Orthorhombic TmSm2Co2Al9 from first principles

The starting structure is that of Tm3Pt2Ga9 (Immm), with the Tm on one of its sites replaced by Sm, Pt replaced by Co, and Ga replaced by Al.

VASP relaxed the atoms and the lattice in PBE, with PBE PAW potentials (Al, Co, Sm_3, Tm_3), a 520 eV cutoff, Gaussian smearing of 0.1 eV and 7×7×7 k-points along the computed cell's own vectors. The spins are collinear and spin–orbit coupling is left out, so no moment has an orbital part. An atom's moment is the part within a sphere round it, so the atoms' moments needn't add up to the cell's.

Computing times, on virtual CPUs of a shared Intel Xeon server
Method | k-points | Work | Runs | Total CPU time
PBE (VASP) | 7×7×7 | 1 cell of 14 atoms, relaxed | 6 | 6.1 h
A total includes any relaxation, mostly from another method's geometry, and further runs for band edges, spin states, other properties or references, whose cells and meshes can differ.

The 4f electrons of Sm are frozen in the core, as in Sm³⁺, so no computed moment includes theirs. By Hund's rules the free ion has 0.71 μB, from spin and orbit together, and a crystal's field can lower that. The 4f electrons of Tm are frozen in the core, as in Tm³⁺, so no computed moment includes theirs. By Hund's rules the free ion has 7 μB, from spin and orbit together, and a crystal's field can lower that. The PBE formation energy is against the pure elements, each relaxed by the same method, and has no fitted corrections. In a test on known compounds, such values lay typically 0.05 eV per atom from measured enthalpies, and over 0.18 in one case of ten. It doesn't show whether the crystal is stable against other compounds.

Property | Method and value
Net spin moment of the 14-atom cell, without the 4f electrons of Sm and Tm | PBE gives 0.00 μB
Formation energy | PBE gives −0.456 eV/atom
Volume | PBE gives 18.20 Å³ per atom

In PBE the state given has no atom with a moment of 0.1 μB or more, and no gap or one of under 0.1 eV. Its spins started with sizes of 2.5 μB on Co. The crystal was first relaxed from a start with parallel spins, and two other patterns of signs were then tried at that geometry. Both ended with much the same moments as the first. An order that wasn't tried may lie lower. The relaxation kept the symmetry of the atoms and their starting spins. Any distortions of under 0.02 Å were then averaged out.

The crystal is orthorhombic, Immm (No. 71), with a = 4.307 Å, b = 9.697 Å, c = 12.205 Å. These and the sites are of the conventional cell, and the computed one has 14 atoms.

Element | Site | Position | Spin moment in PBE, without the 4f electrons of Sm and Tm (μB)
Al | 2d | 0, 1/2, 0 | 0.00
Al | 8l | 0, 0.3598, 0.3550 | 0.00
Al | 8l | 0, 0.2822, 0.1239 | 0.00
Co | 4h | 0, 0.1792, 1/2 | 0.00
Sm | 4i | 0, 0, 0.2991 | 0.00
Tm | 2a | 0, 0, 0 | 0.00